Relaxed structures from a DFT study of C on P's site in GaP (F-43m)

They can include metastable forms, forms that only their symmetry keeps from distorting, and reference structures, such as a clean host or a free molecule. Many lattices were held, and may come from another functional.

A supercell with the defect (1 C, 32 Ga and 31 P atoms, charge -1), relaxed in r2SCAN:
64
Lattice="0 10.9335 0 -10.9335 0 0 0 0 10.9335" pbc="T T T"
Ga -5.484 -0.001 0.001
Ga -2.717 2.733 0.001
Ga -5.491 5.442 0.01
Ga -0.001 5.449 0.001
Ga -8.201 8.216 0.001
Ga -2.71 8.223 0.01
Ga -10.747 0.186 0.187
Ga -8.387 2.546 0.187
C -9.566 1.367 1.366
P -4.099 1.367 1.366
P -6.88 4.054 1.354
P -1.319 4.054 1.378
P -9.566 6.834 1.366
P -4.099 6.834 1.366
P -6.88 9.614 1.378
P -1.319 9.614 1.354
Ga -8.387 0.186 2.547
Ga -10.748 2.546 2.547
Ga -2.717 -0.001 2.734
Ga -5.484 2.733 2.734
Ga -8.201 5.449 2.734
Ga -2.71 5.442 2.725
Ga -5.491 8.223 2.725
Ga -0.001 8.216 2.734
P -6.88 1.356 4.052
P -1.319 1.379 4.052
P -9.578 4.054 4.052
P -4.097 4.097 4.095
P -6.837 6.836 4.095
P -1.362 6.832 4.095
P -9.554 9.614 4.052
P -4.101 9.571 4.095
Ga -5.491 0.009 5.444
Ga -2.71 2.723 5.444
Ga -10.925 5.442 5.444
Ga -8.21 8.223 5.444
Ga -0.001 -0.001 5.451
Ga -8.201 2.733 5.451
Ga -5.469 5.464 5.466
Ga -2.732 8.201 5.466
P -9.566 1.367 6.833
P -4.099 1.367 6.833
P -6.837 4.097 6.835
P -1.362 4.097 6.831
P -9.566 6.834 6.833
P -4.099 6.834 6.833
P -6.837 9.571 6.831
P -1.362 9.571 6.835
Ga -8.201 -0.001 8.217
Ga -2.71 0.009 8.225
Ga -5.491 2.723 8.225
Ga -0.001 2.733 8.217
Ga -8.21 5.442 8.225
Ga -2.732 5.464 8.202
Ga -10.925 8.223 8.225
Ga -5.469 8.201 8.202
P -6.88 1.379 9.613
P -1.319 1.356 9.613
P -9.554 4.054 9.613
P -4.101 4.097 9.57
P -6.837 6.832 9.57
P -1.362 6.836 9.57
P -9.578 9.614 9.613
P -4.097 9.571 9.57

A supercell with the defect (1 C, 108 Ga and 107 P atoms, charge -1), relaxed in r2SCAN:
216
Lattice="0 16.4002 0 -16.4002 0 0 0 0 16.4002" pbc="T T T"
Ga -5.459 0.006 0.005
Ga -8.207 2.728 0.006
Ga -10.973 5.427 0.012
Ga -5.462 5.462 0.002
Ga -13.672 8.193 0.006
Ga -8.209 8.191 0.004
Ga -2.729 8.195 0.002
Ga -16.395 10.941 0.005
Ga -10.938 10.938 0.002
Ga -5.458 10.942 0.004
Ga -8.205 13.671 0.002
Ga -2.694 13.706 0.011
Ga -16.209 0.191 0.191
Ga -13.858 2.542 0.192
C -15.034 1.366 1.367
P -9.58 1.367 1.367
P -4.087 1.367 1.367
P -12.355 4.046 1.357
P -1.313 4.046 1.378
P -6.834 4.097 1.367
P -15.034 6.82 1.367
P -9.585 6.815 1.363
P -4.082 6.815 1.37
P -12.303 9.567 1.367
P -6.833 9.567 1.367
P -1.364 9.567 1.367
P -15.033 12.313 1.366
P -9.585 12.318 1.37
P -4.082 12.318 1.363
P -6.833 15.036 1.367
P -12.354 15.087 1.378
P -1.312 15.088 1.355
Ga -13.857 0.191 2.542
Ga -16.209 2.543 2.542
Ga -8.207 0.005 2.728
Ga -10.958 2.736 2.736
Ga -5.46 2.728 2.728
Ga -13.664 5.442 2.736
Ga -2.694 5.428 2.722
Ga -8.205 5.462 2.732
Ga -16.395 8.193 2.728
Ga -10.938 8.195 2.732
Ga -5.458 8.192 2.73
Ga -13.672 10.941 2.728
Ga -8.209 10.942 2.73
Ga -2.729 10.939 2.731
Ga -10.972 13.706 2.722
Ga -5.461 13.672 2.731
Ga -0.002 13.692 2.735
Ga -2.708 16.398 2.735
P -12.354 1.356 4.046
P -1.312 1.379 4.046
P -15.045 4.046 4.046
P -15.021 15.088 4.046
P -6.833 1.367 4.097
P -9.571 4.097 4.097
P -4.091 4.094 4.094
P -12.303 6.829 4.097
P -6.832 6.83 4.097
P -1.361 6.824 4.094
P -15.033 9.567 4.097
P -9.57 9.568 4.097
P -4.097 9.566 4.097
P -12.306 12.309 4.094
P -6.834 12.303 4.097
P -1.363 12.305 4.097
P -9.576 15.039 4.094
P -4.095 15.037 4.097
Ga -10.972 0.011 5.428
Ga -13.664 2.736 5.442
Ga -2.694 2.722 5.428
Ga -16.389 5.428 5.428
Ga -13.678 13.706 5.428
Ga -0.002 16.398 5.441
Ga -5.461 0.002 5.462
Ga -8.205 2.732 5.462
Ga -10.935 5.465 5.465
Ga -5.461 5.46 5.46
Ga -13.669 8.195 5.462
Ga -8.2 8.2 5.463
Ga -2.727 8.194 5.46
Ga -16.398 10.939 5.462
Ga -10.94 10.94 5.46
Ga -5.466 10.934 5.463
Ga -8.206 13.673 5.46
Ga -2.731 13.669 5.465
P -15.033 1.367 6.82
P -9.585 1.363 6.815
P -4.082 1.371 6.815
P -12.303 4.097 6.829
P -6.832 4.097 6.83
P -1.361 4.094 6.824
P -15.037 6.815 6.815
P -9.567 6.833 6.833
P -4.098 6.831 6.831
P -12.303 9.568 6.83
P -6.833 9.567 6.832
P -1.363 9.566 6.83
P -15.03 12.318 6.815
P -9.569 12.303 6.831
P -4.099 12.301 6.833
P -12.306 15.039 6.824
P -6.834 15.037 6.83
P -1.363 15.037 6.828
Ga -13.672 0.006 8.193
Ga -8.209 0.004 8.191
Ga -2.729 0.002 8.195
Ga -16.395 2.728 8.193
Ga -10.938 2.731 8.195
Ga -5.458 2.73 8.191
Ga -13.669 5.462 8.195
Ga -8.201 5.463 8.2
Ga -2.727 5.46 8.194
Ga -16.397 8.192 8.191
Ga -10.937 8.2 8.2
Ga -5.465 8.198 8.198
Ga -13.671 10.942 8.191
Ga -8.202 10.935 8.198
Ga -2.73 10.934 8.2
Ga -16.398 13.671 8.195
Ga -10.94 13.673 8.194
Ga -5.466 13.67 8.2
P -12.303 1.367 9.567
P -6.833 1.367 9.567
P -1.364 1.367 9.567
P -15.034 4.097 9.567
P -9.57 4.097 9.568
P -4.097 4.097 9.566
P -12.303 6.83 9.568
P -6.833 6.832 9.567
P -1.364 6.83 9.566
P -15.033 9.567 9.567
P -9.568 9.567 9.567
P -4.099 9.567 9.567
P -12.303 12.303 9.566
P -6.833 12.302 9.567
P -1.363 12.303 9.567
P -15.033 15.036 9.567
P -9.57 15.037 9.566
P -4.097 15.037 9.567
Ga -16.395 0.005 10.94
Ga -10.938 0.002 10.938
Ga -5.458 0.004 10.942
Ga -13.672 2.728 10.941
Ga -8.209 2.729 10.942
Ga -2.729 2.732 10.938
Ga -10.94 5.46 10.94
Ga -5.467 5.463 10.934
Ga 0.002 5.462 10.938
Ga -13.671 8.191 10.942
Ga -8.202 8.198 10.935
Ga -2.73 8.2 10.934
Ga -16.397 10.942 10.942
Ga -10.937 10.934 10.934
Ga -5.465 10.935 10.935
Ga -13.669 13.671 10.938
Ga -8.2 13.67 10.934
Ga -2.727 13.673 10.939
P -15.034 1.367 12.313
P -9.585 1.37 12.318
P -4.082 1.363 12.318
P -12.306 4.094 12.31
P -6.835 4.097 12.303
P -1.364 4.097 12.305
P -15.03 6.815 12.318
P -9.569 6.831 12.303
P -4.1 6.833 12.3
P -12.303 9.566 12.303
P -6.833 9.567 12.301
P -1.364 9.568 12.303
P -15.037 12.318 12.318
P -9.567 12.3 12.3
P -4.098 12.303 12.302
P -12.303 15.036 12.305
P -6.832 15.037 12.303
P -1.361 15.039 12.309
Ga -8.205 0.002 13.671
Ga -2.694 0.011 13.706
Ga -10.973 2.721 13.706
Ga -5.462 2.731 13.671
Ga -0.003 2.736 13.691
Ga -13.679 5.427 13.706
Ga -8.207 5.46 13.674
Ga -2.732 5.465 13.669
Ga -10.94 8.193 13.674
Ga -5.467 8.2 13.67
Ga 0.002 8.195 13.671
Ga -13.669 10.938 13.671
Ga -8.201 10.934 13.67
Ga -2.727 10.94 13.673
Ga -16.389 13.706 13.706
Ga -10.935 13.668 13.669
Ga -5.461 13.673 13.673
Ga -13.664 16.397 13.691
P -6.834 1.367 15.036
P -9.577 4.094 15.04
P -4.096 4.097 15.036
P -12.306 6.824 15.04
P -6.835 6.83 15.037
P -1.364 6.829 15.036
P -15.034 9.567 15.036
P -9.57 9.566 15.037
P -4.097 9.568 15.036
P -12.303 12.304 15.036
P -6.832 12.303 15.036
P -1.361 12.309 15.039
P -9.571 15.036 15.036
P -4.091 15.039 15.039
P -12.355 1.377 15.088
P -1.313 1.356 15.087
P -15.023 4.046 15.088
P -15.045 15.087 15.087
Ga -2.709 2.736 16.397
Ga -0.003 5.442 16.398
Ga -13.664 13.691 16.397
Ga -10.958 16.397 16.398

A supercell with the defect (1 C, 32 Ga and 31 P atoms, charge -1), relaxed in HSE06 with r2SCAN's correction to the forces for the k-mesh:
64
Lattice="0 10.9251 0 -10.9251 0 0 0 0 10.9251" pbc="T T T"
Ga -5.48 0 0
Ga -2.714 2.731 0.001
Ga -5.487 5.438 0.01
Ga 0 5.445 0
Ga -8.194 8.211 0.001
Ga -2.708 8.217 0.01
Ga -10.738 0.187 0.188
Ga -8.382 2.543 0.188
C -9.559 1.366 1.365
P -4.096 1.366 1.365
P -6.875 4.05 1.352
P -1.318 4.05 1.378
P -9.559 6.829 1.365
P -4.097 6.829 1.365
P -6.875 9.608 1.378
P -1.318 9.607 1.353
Ga -8.382 0.187 2.544
Ga -10.738 2.543 2.544
Ga -2.715 0 2.732
Ga -5.48 2.731 2.731
Ga -8.194 5.445 2.731
Ga -2.708 5.438 2.722
Ga -5.487 8.217 2.722
Ga 0 8.21 2.732
P -6.875 1.353 4.049
P -1.318 1.378 4.049
P -9.572 4.05 4.049
P -9.547 9.607 4.049
P -4.095 4.093 4.092
P -6.832 6.831 4.092
P -1.361 6.826 4.093
P -4.099 9.564 4.093
Ga -5.487 0.009 5.439
Ga 0 0 5.446
Ga -8.194 2.731 5.446
Ga -2.708 2.721 5.439
Ga -10.916 5.438 5.439
Ga -8.204 8.217 5.439
Ga -5.465 5.46 5.461
Ga -2.73 8.195 5.461
P -9.559 1.366 6.828
P -4.097 1.366 6.828
P -6.832 4.093 6.829
P -1.361 4.093 6.826
P -9.559 6.829 6.828
P -4.097 6.829 6.828
P -6.832 9.564 6.826
P -1.361 9.564 6.83
Ga -8.194 0 8.211
Ga -2.708 0.009 8.218
Ga -5.487 2.722 8.218
Ga 0 2.731 8.211
Ga -8.204 5.438 8.218
Ga -2.73 5.46 8.196
Ga -10.916 8.217 8.218
Ga -5.465 8.195 8.196
P -6.875 1.379 9.606
P -1.317 1.353 9.607
P -9.546 4.05 9.606
P -4.098 4.093 9.563
P -6.832 6.827 9.563
P -1.361 6.831 9.563
P -9.572 9.608 9.607
P -4.095 9.564 9.563

A supercell with the defect (1 C, 32 Ga and 31 P atoms, charge -1), relaxed in PBEsol with r2SCAN's correction to the forces for the k-mesh:
64
Lattice="0 10.9486 0 -10.9486 0 0 0 0 10.9486" pbc="T T T"
Ga -5.493 -0.001 0.001
Ga -2.72 2.736 0.001
Ga -5.499 5.449 0.011
Ga -0.001 5.456 0.001
Ga -8.212 8.228 0.001
Ga -2.714 8.235 0.011
Ga -10.761 0.188 0.188
Ga -8.4 2.548 0.189
C -9.58 1.369 1.368
P -4.105 1.369 1.368
P -6.892 4.056 1.353
P -1.319 4.057 1.383
P -9.579 6.844 1.368
P -4.105 6.844 1.368
P -6.892 9.63 1.383
P -1.318 9.631 1.351
Ga -8.399 0.188 2.55
Ga -10.761 2.549 2.55
Ga -2.72 0 2.737
Ga -5.493 2.736 2.738
Ga -2.714 5.45 2.728
Ga -8.213 5.456 2.738
Ga -5.499 8.235 2.728
Ga 0 8.229 2.737
P -6.892 1.354 4.056
P -1.318 1.386 4.055
P -9.595 4.057 4.056
P -4.104 4.102 4.101
P -6.847 6.845 4.101
P -1.363 6.842 4.1
P -9.563 9.631 4.055
P -4.106 9.585 4.1
Ga -5.499 0.009 5.451
Ga 0 0 5.457
Ga -8.212 2.736 5.457
Ga -2.714 2.727 5.451
Ga -10.94 5.45 5.451
Ga -5.477 5.472 5.473
Ga -8.222 8.235 5.451
Ga -2.736 8.213 5.473
P -9.579 1.369 6.842
P -4.105 1.369 6.842
P -6.847 4.102 6.844
P -1.364 4.102 6.841
P -9.579 6.844 6.842
P -4.105 6.844 6.842
P -6.847 9.585 6.841
P -1.363 9.585 6.843
Ga -8.213 -0.001 8.23
Ga -2.714 0.009 8.236
Ga -5.499 2.726 8.236
Ga -0.001 2.736 8.23
Ga -8.223 5.449 8.237
Ga -2.736 5.472 8.214
Ga -10.94 8.235 8.236
Ga -5.477 8.212 8.214
P -6.892 1.384 9.629
P -1.319 1.354 9.629
P -9.564 4.056 9.629
P -4.107 4.102 9.584
P -6.847 6.842 9.584
P -1.364 6.845 9.584
P -9.595 9.63 9.629
P -4.104 9.585 9.584
